Relaxed structures: InTaO4

In InTaO4, a fraction x of the In atoms was replaced by Fe. Every composition used one cell of 12 atoms with 2 of these sites, and the atoms and the lattice relaxed.

InTaO4 (C2/m), relaxed in r2SCAN (VASP):
{"group": "C2/m", "cell": {"a": 13.279, "b": 3.895, "c": 6.963, "beta": 107.45}, "sites": [["In", "4i", 0.1925, 0, 0.2949], ["O", "4i", 0.051, 0, 0.3729], ["O", "4i", 0.1262, 0.5, 0.6931], ["O", "4i", 0.1311, 0, 0.9862], ["O", "4i", 0.2465, 0, 0.6478], ["Ta", "4i", 0.0995, 0, 0.7133]]}

InTaO4 (C2/m), relaxed in PBEsol (VASP):
{"group": "C2/m", "cell": {"a": 13.299, "b": 3.888, "c": 6.945, "beta": 107.46}, "sites": [["In", "4i", 0.1924, 0, 0.2949], ["O", "4i", 0.0511, 0, 0.3739], ["O", "4i", 0.1262, 0.5, 0.6928], ["O", "4i", 0.1306, 0, 0.986], ["O", "4i", 0.246, 0, 0.6471], ["Ta", "4i", 0.0994, 0, 0.7119]]}

InFeTa2O8 (Cm), spin-polarized, relaxed in PBEsol (VASP):
{"group": "Cm", "cell": {"a": 12.971, "b": 3.866, "c": 6.801, "beta": 107.33}, "sites": [["Fe", "2a", 0.1896, 0, 0.2915], ["In", "2a", 0.3056, 0.5, 0.6955], ["O", "2a", 0.0558, 0, 0.3693], ["O", "2a", 0.127, 0.5, 0.7053], ["O", "2a", 0.1372, 0, 0.0054], ["O", "2a", 0.2457, 0, 0.6403], ["O", "2a", 0.2466, 0.5, 0.3437], ["O", "2a", 0.3698, 0, 0.3091], ["O", "2a", 0.3704, 0.5, 0.0082], ["O", "2a", 0.4507, 0.5, 0.6262], ["Ta", "2a", 0.1032, 0, 0.7198], ["Ta", "2a", 0.3985, 0.5, 0.2858]]}

FeTaO4 (C2/m), spin-polarized, relaxed in r2SCAN (VASP):
{"group": "C2/m", "cell": {"a": 12.576, "b": 3.849, "c": 6.664, "beta": 107.37}, "sites": [["Fe", "4i", 0.1949, 0, 0.3054], ["O", "4i", 0.0547, 0, 0.3688], ["O", "4i", 0.1325, 0.5, 0.7007], ["O", "4i", 0.1376, 0, 0.0106], ["O", "4i", 0.2452, 0.5, 0.3518], ["Ta", "4i", 0.1049, 0, 0.7235]]}

FeTaO4 (C2/m), spin-polarized, relaxed in PBEsol (VASP):
{"group": "C2/m", "cell": {"a": 12.585, "b": 3.848, "c": 6.648, "beta": 107.3}, "sites": [["Fe", "4i", 0.1935, 0, 0.3024], ["O", "4i", 0.0547, 0, 0.3698], ["O", "4i", 0.1315, 0.5, 0.7008], ["O", "4i", 0.1374, 0, 0.0102], ["O", "4i", 0.2456, 0.5, 0.3517], ["Ta", "4i", 0.1055, 0, 0.7206]]}
